Relaxed structures: BiSb3Se2Te4

In BiSb3Se2Te4, a fraction x of the Te atoms was replaced by S. Every composition used one cell of 10 atoms with 4 of these sites, and the atoms and the lattice relaxed.

BiSb3Se2Te4 (Cm), relaxed in PBE+D3(BJ) (VASP):
{"group": "Cm", "cell": {"a": 19.912, "b": 4.224, "c": 7.29, "beta": 98.08}, "sites": [["Bi", "2a", 0.4012, 0.5, 0.2905], ["Sb", "2a", 0.0983, 0.5, 0.2094], ["Sb", "2a", 0.1075, 0, 0.6999], ["Sb", "2a", 0.3937, 0, 0.8005], ["Se", "2a", 0.1775, 0, 0.3964], ["Se", "2a", 0.3201, 0, 0.093], ["Te", "2a", 0.0005, 0.5, 0.508], ["Te", "2a", 0.0031, 0, 0.9936], ["Te", "2a", 0.1907, 0.5, 0.9107], ["Te", "2a", 0.3074, 0.5, 0.598]]}
